Relaxed structures: HfIr3

In HfIr3, one Hf atom in 8 was replaced by Sc, Mn or Zr. All runs used one cell of 32 atoms, in which the atoms and the lattice relaxed.

Sc substituting for Hf in HfIr3 (Pm-3m), 1 in 8, relaxed in r2SCAN (VASP):
{"group": "Pm-3m", "cell": {"a": 7.881}, "sites": [["Hf", "1b", 0.5, 0.5, 0.5], ["Hf", "3c", 0, 0.5, 0.5], ["Hf", "3d", 0, 0, 0.5], ["Ir", "12i", 0, 0.2502, 0.2502], ["Ir", "12j", 0.2501, 0.2501, 0.5], ["Sc", "1a", 0, 0, 0]]}

Sc substituting for Hf in HfIr3 (Pm-3m), 1 in 8, relaxed in PBEsol (VASP):
{"group": "Pm-3m", "cell": {"a": 7.837}, "sites": [["Hf", "1b", 0.5, 0.5, 0.5], ["Hf", "3c", 0, 0.5, 0.5], ["Hf", "3d", 0, 0, 0.5], ["Ir", "12i", 0, 0.25, 0.25], ["Ir", "12j", 0.2501, 0.2501, 0.5], ["Sc", "1a", 0, 0, 0]]}

Mn substituting for Hf in HfIr3 (Pm-3m), 1 in 8, relaxed in r2SCAN (VASP):
{"group": "Pm-3m", "cell": {"a": 7.849}, "sites": [["Hf", "1b", 0.5, 0.5, 0.5], ["Hf", "3c", 0, 0.5, 0.5], ["Hf", "3d", 0, 0, 0.5], ["Ir", "12i", 0, 0.2424, 0.2424], ["Ir", "12j", 0.2495, 0.2495, 0.5], ["Mn", "1a", 0, 0, 0]]}

Mn substituting for Hf in HfIr3 (Pm-3m), 1 in 8, relaxed in PBEsol (VASP):
{"group": "Pm-3m", "cell": {"a": 7.807}, "sites": [["Hf", "1b", 0.5, 0.5, 0.5], ["Hf", "3c", 0, 0.5, 0.5], ["Hf", "3d", 0, 0, 0.5], ["Ir", "12i", 0, 0.2426, 0.2426], ["Ir", "12j", 0.2494, 0.2494, 0.5], ["Mn", "1a", 0, 0, 0]]}

Zr substituting for Hf in HfIr3 (Pm-3m), 1 in 8, relaxed in r2SCAN (VASP):
{"group": "Pm-3m", "cell": {"a": 7.89}, "sites": [["Hf", "1b", 0.5, 0.5, 0.5], ["Hf", "3c", 0, 0.5, 0.5], ["Hf", "3d", 0, 0, 0.5], ["Ir", "12i", 0, 0.2507, 0.2507], ["Ir", "12j", 0.2501, 0.2501, 0.5], ["Zr", "1a", 0, 0, 0]]}

Zr substituting for Hf in HfIr3 (Pm-3m), 1 in 8, relaxed in PBEsol (VASP):
{"group": "Pm-3m", "cell": {"a": 7.846}, "sites": [["Hf", "1b", 0.5, 0.5, 0.5], ["Hf", "3c", 0, 0.5, 0.5], ["Hf", "3d", 0, 0, 0.5], ["Ir", "12i", 0, 0.2506, 0.2506], ["Ir", "12j", 0.25, 0.25, 0.5], ["Zr", "1a", 0, 0, 0]]}
